Relaxed structures: CdZn4Te5

One point defect at a time was put into CdZn4Te5: Zn vacancy (site 4 of 4); Te vacancy (site 2 of 5); Te interstitial. The perfect cell has 30 atoms. Its lattice was held, and the atoms relaxed.

CdZn4Te5 (Cm), relaxed in r2SCAN:
{"group": "Cm", "cell": {"a": 14.537, "b": 4.376, "c": 10.749, "beta": 119.37}, "sites": [["Cd", "2a", 0.2983, 0.5, 0.6982], ["Te", "2a", 0.0025, 0, 0.2544], ["Te", "2a", 0.0885, 0.5, 0.647], ["Te", "2a", 0.2029, 0, 0.0474], ["Te", "2a", 0.2958, 0.5, 0.4341], ["Te", "2a", 0.4109, 0, 0.8685], ["Zn", "2a", 0.1037, 0.5, 0.9032], ["Zn", "2a", 0.1973, 0, 0.2907], ["Zn", "2a", 0.4038, 0, 0.1095], ["Zn", "2a", 0.4962, 0.5, 0.4971]]}

CdZn4Te5 (Cm), relaxed in PBEsol:
{"group": "Cm", "cell": {"a": 14.413, "b": 4.342, "c": 10.656, "beta": 119.39}, "sites": [["Cd", "2a", 0.2983, 0.5, 0.6981], ["Te", "2a", 0.0024, 0, 0.2543], ["Te", "2a", 0.0888, 0.5, 0.647], ["Te", "2a", 0.2028, 0, 0.0475], ["Te", "2a", 0.2959, 0.5, 0.4344], ["Te", "2a", 0.4106, 0, 0.8681], ["Zn", "2a", 0.1037, 0.5, 0.9031], ["Zn", "2a", 0.1973, 0, 0.291], ["Zn", "2a", 0.4036, 0, 0.1094], ["Zn", "2a", 0.4965, 0.5, 0.4973]]}

A neutral Zn vacancy (site 4 of 4) in CdZn4Te5 (Cm), 30-atom cell, spin-polarized, relaxed in r2SCAN:
29
Lattice="7.2683 -6.5647 0.0056 7.2683 6.5647 0.0056 -5.2789 0 9.3636" pbc="T T T"
Zn 5.244 -4.339 0.884
Zn 5.244 4.339 0.884
Te 7.879 -4.384 1.245
Te 7.642 0 1.186
Te 7.879 4.384 1.245
Cd 8.6 -2.099 2.772
Cd 8.6 2.099 2.772
Cd 1.442 0 2.861
Te 4.215 0 3.206
Te 4.115 -4.368 3.312
Te 4.115 4.368 3.312
Zn 4.636 -2.113 4.698
Zn -2.593 0 4.707
Zn 4.636 2.113 4.698
Te 7.246 -2.187 5.286
Te -0.001 0 5.307
Te 7.246 2.187 5.286
Zn 7.916 0 6.64
Zn 0.628 -2.205 6.695
Zn 0.628 2.205 6.695
Te 3.294 -2.177 7.001
Te 10.573 0 7.007
Te 3.294 2.177 7.001
Zn 4.03 -4.364 8.36
Zn 3.92 0 8.436
Zn 4.03 4.364 8.36
Te 6.55 0 8.935
Te -0.675 -2.13 8.971
Te -0.675 2.13 8.971

A neutral Zn vacancy (site 4 of 4) in CdZn4Te5 (Cm), 30-atom cell, spin-polarized, relaxed in PBEsol:
29
Lattice="7.2065 -6.5126 0.0043 7.2065 6.5126 0.0043 -5.2356 0 9.2813" pbc="T T T"
Zn 5.194 -4.294 0.866
Zn 5.194 4.294 0.866
Te 7.815 -4.35 1.235
Te 7.514 0 1.171
Te 7.815 4.35 1.235
Cd 8.517 -2.072 2.741
Cd 8.517 2.072 2.741
Cd 1.442 0 2.836
Te 4.208 0 3.122
Te 4.071 -4.335 3.277
Te 4.071 4.335 3.277
Zn 4.589 -2.09 4.641
Zn 4.589 2.09 4.641
Zn -2.572 0 4.666
Te 7.18 -2.175 5.235
Te 7.18 2.175 5.235
Te 0.007 0 5.258
Zn 0.62 -2.188 6.647
Zn 7.844 0 6.579
Zn 0.62 2.188 6.647
Te 3.27 -2.16 6.939
Te 10.485 0 6.948
Te 3.27 2.16 6.939
Zn 4.014 -4.328 8.289
Zn 4.014 4.328 8.289
Zn 3.873 0 8.374
Te -0.648 -2.059 8.927
Te 6.487 0 8.858
Te -0.648 2.059 8.927

A neutral Te vacancy (site 2 of 5) in CdZn4Te5 (Cm), 30-atom cell, relaxed in r2SCAN:
29
Lattice="7.2683 -6.5647 0.0056 7.2683 6.5647 0.0056 -5.2789 0 9.3636" pbc="T T T"
Zn 4.778 -4.376 0.877
Zn 5.334 -0.029 1.059
Zn 5.334 4.406 1.059
Te 7.942 -0.234 1.395
Te 7.942 4.61 1.395
Cd 1.201 0.793 2.549
Cd 8.47 -2.981 2.555
Cd 8.582 2.188 2.795
Te 4.004 0.026 3.334
Te 4.004 4.35 3.334
Te 4.124 -4.376 3.375
Zn 4.718 -2.109 4.723
Zn -2.55 -0.079 4.717
Zn 4.663 2.188 4.723
Te 7.306 -2.208 5.238
Te 0.038 0.02 5.232
Te 7.252 2.188 5.298
Zn 0.657 -2.175 6.586
Zn 7.925 -0.013 6.592
Zn 0.646 2.188 6.643
Te 3.311 -2.175 7.024
Te 3.311 6.552 7.024
Te 3.301 2.188 7.061
Zn 4.288 -4.376 8.013
Zn 3.932 0.007 8.459
Zn 3.932 4.37 8.459
Te -0.677 -2.148 8.923
Te 6.591 -0.04 8.929
Te -0.594 2.188 9.022

A neutral Te vacancy (site 2 of 5) in CdZn4Te5 (Cm), 30-atom cell, relaxed in PBEsol:
29
Lattice="7.2065 -6.5126 0.0043 7.2065 6.5126 0.0043 -5.2356 0 9.2813" pbc="T T T"
Zn 4.775 -4.342 0.871
Zn 5.29 -0.027 1.051
Zn 5.29 4.369 1.051
Te 7.88 -0.238 1.394
Te 7.88 4.58 1.394
Cd 8.392 -2.952 2.521
Cd 1.186 0.781 2.517
Cd 8.516 2.171 2.77
Te 3.948 0.027 3.301
Te 3.948 4.314 3.301
Te 4.087 -4.342 3.351
Zn 4.671 -2.094 4.682
Zn -2.536 -0.077 4.678
Zn 4.615 2.171 4.679
Te 7.248 -2.193 5.168
Te 0.041 0.022 5.164
Te 7.187 2.171 5.244
Zn 0.654 -2.154 6.522
Zn 7.861 -0.017 6.527
Zn 0.632 2.171 6.577
Te 3.283 -2.153 6.966
Te 3.268 2.171 6.997
Te 3.283 6.495 6.966
Zn 4.234 -4.342 7.981
Zn 3.9 0.012 8.388
Zn 3.9 4.33 8.388
Te -0.668 -2.124 8.839
Te 6.539 -0.047 8.844
Te -0.58 2.171 8.945

A neutral Te interstitial in CdZn4Te5 (Cm), 30-atom cell, relaxed in r2SCAN:
31
Lattice="7.2683 -6.5647 0.0056 7.2683 6.5647 0.0056 -5.2789 0 9.3636" pbc="T T T"
Zn 5.374 -0.179 0.667
Zn 5.11 -4.335 0.784
Zn 5.243 4.361 0.932
Te 7.682 -4.146 1.115
Te 7.911 0.067 1.194
Te 7.826 4.514 1.299
Te 4.033 -1.151 2.738
Cd 8.661 2.278 2.749
Cd 8.638 -2.1 2.813
Cd 0.932 0.278 2.817
Te 3.519 1.494 3.084
Te 4.151 -4.479 3.285
Te 4.147 4.668 3.353
Zn 4.857 -2.381 4.828
Zn -2.56 0.109 4.878
Zn 4.725 2.592 5.023
Te 7.278 2.15 5.196
Te 7.386 -2.201 5.327
Te -0.003 0.04 5.402
Zn 0.761 -2.266 6.463
Zn 7.915 0.028 6.646
Zn 0.714 2.221 6.723
Te 3.257 -6.463 7.05
Te 3.358 -2.149 6.951
Te 3.307 2.294 7.171
Zn 4.007 0.024 8.331
Zn 3.981 -4.297 8.386
Zn 3.925 4.519 8.43
Te -0.724 -2.254 8.625
Te 6.563 -0.029 8.897
Te -0.696 2.165 8.944

A neutral Te interstitial in CdZn4Te5 (Cm), 30-atom cell, relaxed in PBEsol:
31
Lattice="7.2065 -6.5126 0.0043 7.2065 6.5126 0.0043 -5.2356 0 9.2813" pbc="T T T"
Zn 5.31 -0.172 0.686
Zn 5.059 -4.292 0.777
Zn 5.203 4.325 0.914
Te 7.615 -4.12 1.115
Te 7.835 0.059 1.194
Te 7.765 4.479 1.292
Te 3.938 -1.178 2.701
Cd 8.584 2.253 2.718
Cd 8.571 -2.093 2.785
Cd 0.958 0.272 2.801
Te 3.512 1.518 2.996
Te 4.11 -4.436 3.253
Te 4.114 4.633 3.312
Zn 4.818 -2.346 4.789
Zn -2.532 0.113 4.843
Zn 4.679 2.566 4.977
Te 7.217 2.133 5.142
Te 7.331 -2.18 5.274
Te 0.007 0.038 5.353
Zn 0.762 -2.253 6.402
Zn 7.842 0.033 6.584
Zn 0.705 2.205 6.661
Te 3.332 -2.137 6.901
Te 3.224 -6.41 6.99
Te 3.276 2.271 7.111
Zn 3.948 -4.266 8.321
Zn 3.966 0.02 8.265
Zn 3.892 4.484 8.355
Te -0.718 -2.229 8.546
Te 6.505 -0.026 8.821
Te -0.689 2.144 8.866
